Computed properties of RuCo2CuAl4 (R-3m)

The starting structure is that of RuCoAl2 (Fm-3m), with 1/2 of the Ru replaced by Cu in one ordered arrangement.

Structure relaxed by r2SCAN in the program VASP. Relaxed separately: the machine-learned potential MACE-MPA-0 and LDA (GPAW).

Computing times, on virtual CPUs of a shared Intel Xeon server
Method | k-points | One run
r2SCAN (VASP) | 10×10×10 | not given
LDA (GPAW) | 10×10×10 | 3.7 min on 8 CPUs
rSCAN (GPAW) | 10×10×10 | 7.5 min on 8 CPUs
r2SCAN-L (VASP) | 10×10×10 | not given
MACE-MPA-0 | n/a | under 1 s on 1 CPU
PBEsol+DMFT (w2dynamics) | 10×10×10 | not given
One run is the wall time to compute the 8-atom cell from scratch, at fixed geometry with those k-points, plus any analysis of its bands, orbitals and charges, which differs between methods. DMFT's k-points and times are for primitive cells, which can have fewer atoms, and one run covers its bands and all the iterations of its loop.

The properties listed below are for a state with no moment on Co. Optical values are for the mean permittivity over polarisations, from direct transitions, broadened by 0.1 eV or more, and lack excitons, local fields and phonons. They have a k-mesh of their own (14×14×14), which can leave them a few per cent off. Free electrons have Gaussian fillings of 0.2 eV here, and an assumed damping of 0.1 eV. In tests on known metals, the reflectance of orange or red light was typically 5 points off, but up to 30 in coloured ones such as copper and gold. In tests on known crystals, the index and extinction at 193 nm were typically 0.1 off, and at times 0.6. The density of states is a broadened average over interpolated bands, and can be 20% or more from the value at the Fermi level itself.

data_RuCo2CuAl4
_symmetry_space_group_name_H-M 'R-3m'
_symmetry_Int_Tables_number 166
_cell_length_a 4.103
_cell_length_b 4.103
_cell_length_c 20.094
_cell_angle_alpha 90
_cell_angle_beta 90
_cell_angle_gamma 120
loop_
_atom_site_label
_atom_site_fract_x
_atom_site_fract_y
_atom_site_fract_z
Al1 0 0 0.3754
Al2 0 0 0.1254
Co1 0 0 0.2512
Cu1 0 0 0
Ru1 0 0 0.5

Property | Method and value
Formation energy (eV/atom) | r2SCAN gives −0.504, MACE-MPA-0 gives −0.519, LDA gives −0.535
Volume per atom (Å³) | r2SCAN gives 12.21, MACE-MPA-0 gives 12.48, LDA gives 11.88
Reflectance at 589 nm (%) | r2SCAN gives 52.9
Refractive index at 589 nm | r2SCAN gives 2.15
Extinction coefficient at 193 nm | r2SCAN gives 2.42
Bulk modulus (GPa) | MACE-MPA-0 gives 171
Density of states at E_F (states/eV per atom) | r2SCAN gives 0.69, LDA gives 0.67

It has no band gap in r2SCAN, and the states at the Fermi level are mainly Co d. The hybrid HSE06 in the program VASP has no result, as it failed a test of convergence. Dynamical mean-field theory (PBEsol+DMFT in w2dynamics; U = 7.3 eV and J = 0.88 eV on Co d; U = 4.7 eV and J = 0.62 eV on Ru d) describes the paramagnet at 600 K. Such results depend on U and J. The paramagnet is a Fermi liquid. It has a mass enhancement of 1.4 and no large unscreened d moment.

At 0 K, MACE-MPA-0 finds no imaginary vibration in a supercell of 32 atoms.